Relaxed structures: ScS

In ScS, one Sc atom in 16 was replaced by Hf or Ta. All runs used one cell of 32 atoms, in which the atoms and the lattice relaxed.

ScS (Fm-3m), relaxed in optPBE-vdW (VASP):
{"group": "Fm-3m", "cell": {"a": 5.24}, "sites": [["S", "4b", 0, 0, 0.5], ["Sc", "4a", 0, 0, 0]]}

ScS (Fm-3m), relaxed in HISS (our DFT code):
{"group": "Fm-3m", "cell": {"a": 5.178}, "sites": [["S", "4b", 0, 0, 0.5], ["Sc", "4a", 0, 0, 0]]}

Hf substituting for Sc in ScS (Fm-3m), 1 in 16, relaxed in r2SCAN (our DFT code):
{"group": "Im-3m", "cell": {"a": 10.409}, "sites": [["Hf", "2a", 0, 0, 0], ["S", "8c", 0.25, 0.25, 0.25], ["S", "12d", 0, 0.25, 0.5], ["S", "12e", 0, 0, 0.25], ["Sc", "6b", 0, 0, 0.5], ["Sc", "24h", 0, 0.2477, 0.2477]]}

Hf substituting for Sc in ScS (Fm-3m), 1 in 16, relaxed in PBEsol (our DFT code):
{"group": "Im-3m", "cell": {"a": 10.287}, "sites": [["Hf", "2a", 0, 0, 0], ["S", "8c", 0.25, 0.25, 0.25], ["S", "12d", 0, 0.25, 0.5], ["S", "12e", 0, 0, 0.2505], ["Sc", "6b", 0, 0, 0.5], ["Sc", "24h", 0, 0.248, 0.248]]}

Hf substituting for Sc in ScS (Fm-3m), 1 in 16, relaxed in optPBE-vdW (VASP):
{"group": "Im-3m", "cell": {"a": 10.47}, "sites": [["Hf", "2a", 0, 0, 0], ["S", "8c", 0.25, 0.25, 0.25], ["S", "12d", 0, 0.25, 0.5], ["S", "12e", 0, 0, 0.2501], ["Sc", "6b", 0, 0, 0.5], ["Sc", "24h", 0, 0.2479, 0.2479]]}

Hf substituting for Sc in ScS (Fm-3m), 1 in 16, relaxed in r2SCAN+SOC (our DFT code):
{"group": "Im-3m", "cell": {"a": 10.408}, "sites": [["Hf", "2a", 0, 0, 0], ["S", "8c", 0.25, 0.25, 0.25], ["S", "12d", 0, 0.25, 0.5], ["S", "12e", 0, 0, 0.2499], ["Sc", "6b", 0, 0, 0.5], ["Sc", "24h", 0, 0.2478, 0.2478]]}

Hf substituting for Sc in ScS (Fm-3m), 1 in 16, relaxed in HSE06 (our DFT code):
{"group": "Im-3m", "cell": {"a": 10.361}, "sites": [["Hf", "2a", 0, 0, 0], ["S", "8c", 0.25, 0.25, 0.25], ["S", "12d", 0, 0.25, 0.5], ["S", "12e", 0, 0, 0.2509], ["Sc", "6b", 0, 0, 0.5], ["Sc", "24h", 0, 0.2471, 0.2471]]}

Hf substituting for Sc in ScS (Fm-3m), 1 in 16, relaxed in HISS (our DFT code):
{"group": "Im-3m", "cell": {"a": 10.349}, "sites": [["Hf", "2a", 0, 0, 0], ["S", "8c", 0.25, 0.25, 0.25], ["S", "12d", 0, 0.25, 0.5], ["S", "12e", 0, 0, 0.2511], ["Sc", "6b", 0, 0, 0.5], ["Sc", "24h", 0, 0.2466, 0.2466]]}

Ta substituting for Sc in ScS (Fm-3m), 1 in 16, relaxed in r2SCAN (our DFT code):
{"group": "Im-3m", "cell": {"a": 10.387}, "sites": [["S", "8c", 0.25, 0.25, 0.25], ["S", "12d", 0, 0.25, 0.5], ["S", "12e", 0, 0, 0.2477], ["Sc", "6b", 0, 0, 0.5], ["Sc", "24h", 0, 0.2478, 0.2478], ["Ta", "2a", 0, 0, 0]]}

Ta substituting for Sc in ScS (Fm-3m), 1 in 16, relaxed in PBEsol (our DFT code):
{"group": "Im-3m", "cell": {"a": 10.265}, "sites": [["S", "8c", 0.25, 0.25, 0.25], ["S", "12d", 0, 0.25, 0.5], ["S", "12e", 0, 0, 0.2477], ["Sc", "6b", 0, 0, 0.5], ["Sc", "24h", 0, 0.2483, 0.2483], ["Ta", "2a", 0, 0, 0]]}

Ta substituting for Sc in ScS (Fm-3m), 1 in 16, relaxed in optPBE-vdW (VASP):
{"group": "Im-3m", "cell": {"a": 10.449}, "sites": [["S", "8c", 0.25, 0.25, 0.25], ["S", "12d", 0, 0.25, 0.5], ["S", "12e", 0, 0, 0.2479], ["Sc", "6b", 0, 0, 0.5], ["Sc", "24h", 0, 0.248, 0.248], ["Ta", "2a", 0, 0, 0]]}

Ta substituting for Sc in ScS (Fm-3m), 1 in 16, relaxed in r2SCAN+SOC (our DFT code):
{"group": "Im-3m", "cell": {"a": 10.387}, "sites": [["S", "8c", 0.25, 0.25, 0.25], ["S", "12d", 0, 0.25, 0.5], ["S", "12e", 0, 0, 0.2477], ["Sc", "6b", 0, 0, 0.5], ["Sc", "24h", 0, 0.2479, 0.2479], ["Ta", "2a", 0, 0, 0]]}

Ta substituting for Sc in ScS (Fm-3m), 1 in 16, relaxed in HSE06 (our DFT code):
{"group": "Im-3m", "cell": {"a": 10.34}, "sites": [["S", "8c", 0.25, 0.25, 0.25], ["S", "12d", 0, 0.25, 0.5], ["S", "12e", 0, 0, 0.2485], ["Sc", "6b", 0, 0, 0.5], ["Sc", "24h", 0, 0.2472, 0.2472], ["Ta", "2a", 0, 0, 0]]}

Ta substituting for Sc in ScS (Fm-3m), 1 in 16, relaxed in HISS (our DFT code):
{"group": "Im-3m", "cell": {"a": 10.325}, "sites": [["S", "8c", 0.25, 0.25, 0.25], ["S", "12d", 0, 0.25, 0.5], ["S", "12e", 0, 0, 0.249], ["Sc", "6b", 0, 0, 0.5], ["Sc", "24h", 0, 0.247, 0.247], ["Ta", "2a", 0, 0, 0]]}
